Relaxed structures: TiCo4Cu

In TiCo4Cu, one Cu atom in 4 was replaced by Zn or Pt. All runs used one cell of 24 atoms, in which the atoms and the lattice relaxed.

Zn substituting for Cu in TiCo4Cu (F-43m), 1 in 4, spin-polarized, relaxed in PBEsol:
{"group": "P-43m", "cell": {"a": 6.511}, "sites": [["Co", "4e", 0.1253, 0.1253, 0.1253], ["Co", "12i", 0.1241, 0.374, 0.374], ["Cu", "3d", 0, 0, 0.5], ["Ti", "4e", 0.2468, 0.2468, 0.7532], ["Zn", "1b", 0.5, 0.5, 0.5]]}

Pt substituting for Cu in TiCo4Cu (F-43m), 1 in 4, spin-polarized, relaxed in PBEsol:
{"group": "P-43m", "cell": {"a": 6.53}, "sites": [["Co", "4e", 0.1254, 0.1254, 0.1254], ["Co", "12i", 0.1231, 0.3736, 0.3736], ["Cu", "3d", 0, 0, 0.5], ["Pt", "1b", 0.5, 0.5, 0.5], ["Ti", "4e", 0.2511, 0.2511, 0.7489]]}
